Relaxed structures: V2W

The amount of Fe in V2W was varied, by putting it in place of one W atom in cells of 24 and 12 atoms. In each cell the atoms and the lattice relaxed.

V2W (Fd-3m), relaxed in PBEsol:
{"group": "Fd-3m", "origin": 2, "cell": {"a": 6.921}, "sites": [["V", "16c", 0, 0, 0], ["W", "8b", 0.125, 0.125, 0.625]]}

V2W (Fd-3m), relaxed in HISS:
{"group": "Fd-3m", "origin": 2, "cell": {"a": 6.908}, "sites": [["V", "16c", 0, 0, 0], ["W", "8b", 0.125, 0.125, 0.625]]}

Fe substituting for W in V2W (Fd-3m), 12.5% Fe, spin-polarized, relaxed in PBEsol:
{"group": "P-43m", "cell": {"a": 6.9}, "sites": [["Fe", "1a", 0, 0, 0], ["V", "4e", 0.3738, 0.3738, 0.3738], ["V", "12i", 0.1226, 0.1226, 0.372], ["W", "3c", 0, 0.5, 0.5], ["W", "4e", 0.2518, 0.2518, 0.7482]]}

Fe substituting for W in V2W (Fd-3m), 12.5% Fe, spin-polarized, relaxed in HISS (doubtful):
{"group": "P-43m", "cell": {"a": 6.905}, "sites": [["Fe", "1a", 0, 0, 0], ["V", "4e", 0.3735, 0.3735, 0.3735], ["V", "12i", 0.1229, 0.1229, 0.3726], ["W", "3c", 0, 0.5, 0.5], ["W", "4e", 0.2514, 0.2514, 0.7486]]}

Fe substituting for W in V2W (Fd-3m), 12.5% Fe, spin-polarized, relaxed in HSE06 (doubtful):
{"group": "P-43m", "cell": {"a": 6.927}, "sites": [["Fe", "1a", 0, 0, 0], ["V", "4e", 0.3736, 0.3736, 0.3736], ["V", "12i", 0.1229, 0.1229, 0.3726], ["W", "3c", 0, 0.5, 0.5], ["W", "4e", 0.2512, 0.2512, 0.7488]]}

Fe substituting for W in V2W (Fd-3m), 25% Fe, spin-polarized, relaxed in PBEsol:
{"group": "P-4m2", "cell": {"a": 4.85, "c": 6.91}, "sites": [["Fe", "1a", 0, 0, 0], ["V", "4j", 0, 0.2476, 0.3695], ["V", "4k", 0.2496, 0.5, 0.1193], ["W", "1c", 0.5, 0.5, 0.5], ["W", "2g", 0, 0.5, 0.7433]]}

Fe substituting for W in V2W (Fd-3m), 25% Fe, spin-polarized, relaxed in HISS (doubtful):
{"group": "P-4m2", "cell": {"a": 4.855, "c": 6.942}, "sites": [["Fe", "1a", 0, 0, 0], ["V", "4j", 0, 0.2492, 0.3696], ["V", "4k", 0.2504, 0.5, 0.1186], ["W", "1c", 0.5, 0.5, 0.5], ["W", "2g", 0, 0.5, 0.7433]]}

Fe substituting for W in V2W (Fd-3m), 25% Fe, spin-polarized, relaxed in HSE06 (doubtful):
{"group": "P-4m2", "cell": {"a": 4.871, "c": 6.964}, "sites": [["Fe", "1a", 0, 0, 0], ["V", "4j", 0, 0.2492, 0.3703], ["V", "4k", 0.2504, 0.5, 0.1192], ["W", "1c", 0.5, 0.5, 0.5], ["W", "2g", 0, 0.5, 0.7435]]}
